Ba2MgAl2O6 (R-3m)

Ba2MgAl2O6 was derived from Ba2MgB2O6 (R-3m) by replacing B by Al.

How was it computed?
We optimised the atoms and lattice with plane-wave r2SCAN in our DFT code, keeping the symmetry. We then ran the hybrid HSE06 (our DFT code) and LMBJ (VASP) on the result. For comparison we relaxed it with PBEsol (our DFT code).

Computing times, on virtual CPUs of a shared AMD EPYC server
Method | k-points | One run
r2SCAN (our DFT code) | 6×6×6 | 41 s on 1 CPU
PBEsol (our DFT code) | 6×6×6 | 27 s on 1 CPU
r2SCAN+D4 (our DFT code) | 6×6×6 | 33 s on 1 CPU
LMBJ (VASP) | 6×6×6 | not given
HSE06 (our DFT code) | 4×4×4 | 73 s on 1 CPU
HSE06+BSE (VASP) | 5×5×5 | not given
One run is the wall time to compute the 11-atom cell from scratch, at fixed geometry with those k-points, plus any analysis of its bands, orbitals and charges, which differs between methods. The time of a method with +BSE in its name includes its semilocal bands and screening, but not the run whose gap it borrows.

A machine-learned potential finds that this structure, once disturbed, distorts and gains at least 169 meV per atom. LMBJ is a local form of the modified Becke-Johnson model potential for band gaps.

What does the calculation predict?
Band gap (eV): r2SCAN gives 3.39, HSE06 gives 4.24, PBEsol gives 2.63, LMBJ gives 4.65
Formation energy (eV/atom): r2SCAN gives −2.872, PBEsol gives −2.669
Volume per atom (Å³): r2SCAN gives 14.71, PBEsol gives 14.50
Mean static permittivity: r2SCAN gives 15.2, PBEsol gives 17.6
Harmonic-mean electron mass (m_e): r2SCAN gives 0.412, PBEsol gives 0.371, LMBJ gives 0.502
Harmonic-mean hole mass (m_e): r2SCAN gives 1.23, PBEsol gives 1.18, LMBJ gives 1.47

In r2SCAN the gap is direct; the valence edge is mainly O p. Excitons were added by the Bethe-Salpeter equation (HSE06+BSE, in VASP), on PBEsol bands moved rigidly to the gap of HSE06. The equation's k-mesh and limited bands can put its refractive index 5% off, or 10% near the absorption edge. HSE06's gap is often 1 to 3 eV too narrow in a wide-gap crystal, and about 1 eV in a thin film, which puts the excitons too low by as much, and an index up to 15% too high. In HSE06+BSE, the mean refractive index at 589 nm is 2.01.

What is known of its stability?
At 0 K, r2SCAN finds it unstable, with imaginary vibration at the zone centre (down to 69i cm⁻¹).

Where are the atoms?
data_Ba2MgAl2O6
_symmetry_space_group_name_H-M 'R-3m'
_symmetry_Int_Tables_number 166
_cell_length_a 5.777
_cell_length_b 5.777
_cell_length_c 16.801
_cell_angle_alpha 90
_cell_angle_beta 90
_cell_angle_gamma 120
loop_
_atom_site_label
_atom_site_fract_x
_atom_site_fract_y
_atom_site_fract_z
Al1 0 0 0.4115
O1 0.1646 0.3291 0.0803
Mg1 0 0 0
Ba1 0 0 0.2106

Mg has 6 O at 2.13 Å; Al has 3 O at 1.69 Å.